BaCaMn2O6 (P-6m2)

The starting structure is that of BaMnO3 (P6_3/mmc), with half of the Ba replaced by Ca in one ordered arrangement.

How was it computed?
The geometry is from PBE (VASP, 520 eV cutoff) under symmetry constraints. Single-point runs followed with PBEsol (Quantum ESPRESSO). Values from the machine-learned potential MACE-MPA-0 follow a separate relaxation.

Computing times, on virtual CPUs of a shared server
Method | k-points | One run
PBE (VASP) | 7×7×7 | not given
PBEsol (Quantum ESPRESSO) | 7×7×7 | 3.1 min on 4 CPUs
MACE-MPA-0 | n/a | under 1 s on 1 CPU
One run is the wall time to compute the 10-atom cell from scratch, at fixed geometry with those k-points, plus any analysis of its bands, orbitals and charges, which differs between methods.

A machine-learned potential finds that this structure, once disturbed, distorts and gains at least 41 meV per atom. The formation energy's elemental references include antiferromagnetic fcc Mn. Bulk BaCaMn2O6 was computed with parallel spins. At its relaxed geometry under PBE, one antiparallel start ends about 215 meV per magnetic atom lower, so the moment, gap and stability given are not the ground state's.

Where are the atoms?
The crystal is hexagonal, P-6m2 (No. 187), with a = 5.568 Å, c = 4.900 Å. Its sites are O 3k (0.3062, 0.1531, 1/2), 3j (0.1524, 0.3049, 0); Ca 1e (2/3, 1/3, 0); Mn 2g (0, 0, 0.250); Ba 1d (1/3, 2/3, 1/2).

What is known of its stability?
At 0 K, MACE-MPA-0 finds it unstable, with imaginary vibration at the zone centre (down to 170i cm⁻¹).

What does the calculation predict?
Band gap (eV): PBE gives 0.24, PBEsol gives 0.11
Formation energy (eV/atom): PBE gives −2.188
Spin moment per atom (μB): PBE gives 0.60, PBEsol gives 0.60
Volume per atom (Å³): PBE gives 13.16, MACE-MPA-0 gives 13.48

The PBE gap is so narrow that the bands may be crossed or inverted.